Computed properties of CsNaZn2P2 (P4mm)

This crystal was derived from RbNaMg2P2 (P4mm) by replacing Mg by Zn, then replacing Rb by Cs.

How was it computed?
HSE06: hybrid DFT (our DFT code), gave the structure
r2SCAN: meta-GGA DFT (our DFT code), relaxed for itself
PET-OMat-S: machine-learned potential, relaxed for itself
r2SCAN+D3(BJ): meta-GGA DFT (GPAW), relaxed for itself

Computing times, on virtual CPUs of a shared AMD EPYC server
Method | k-points | One run
HSE06 (our DFT code) | 7×7×4 | 74 s on 2 CPUs
r2SCAN (our DFT code) | 7×7×4 | 42 s on 1 CPU
r2SCAN+D3(BJ) (GPAW) | 7×7×4 | not given
B3PW91 (VASP) | 4×4×2 | not given
PET-OMat-S | n/a | under 1 s on 1 CPU
One run is the wall time to compute the 6-atom cell from scratch, at fixed geometry with those k-points, plus any analysis of its bands, orbitals and charges, which differs between methods. Semilocal runs correct the energies, forces and stresses of B3PW91 (VASP) for a coarse k-mesh, and a single run's time leaves them out.

The formation energy's elemental references include orthorhombic P.

What does the calculation predict?
Property | HSE06 | r2SCAN | PET-OMat-S | r2SCAN+D3(BJ)
Band gap (eV) | 1.19 | 0.90 | n/a | 0.94
Formation energy (eV/atom) | −0.449 | −0.493 | −0.391 | −0.496
Volume per atom (Å³) | 24.75 | 24.45 | 25.07 | 23.64
Bulk modulus (GPa) | n/a | n/a | 28 | n/a
Harmonic-mean electron mass (m_e) | n/a | 0.166 | n/a | n/a
Harmonic-mean hole mass (m_e) | n/a | 0.49 | n/a | n/a

In HSE06 the gap is indirect. All-electron PBEsol in the program FLEUR disagrees on the band gap, giving 0.47 eV. The hybrid B3PW91 in the program VASP disagrees on the band gap, giving 1.59 eV. mBEEF in the program VASP has no result, as its relaxation didn't settle in 14 steps.

What is known of its stability?
At 0 K, HSE06 finds no imaginary vibration at the zone centre.

Where are the atoms?
Tetragonal, P4mm (No. 99), with a = 4.129 Å, c = 8.708 Å
Na 1b (1/2, 1/2, 0.363)
Zn 2c (0, 1/2, 0.616)
P 1a (0, 0, 0.441), 1b (1/2, 1/2, 0.771)
Cs 1a (0, 0, 0.989)

Cs has 4 P at 3.48 Å.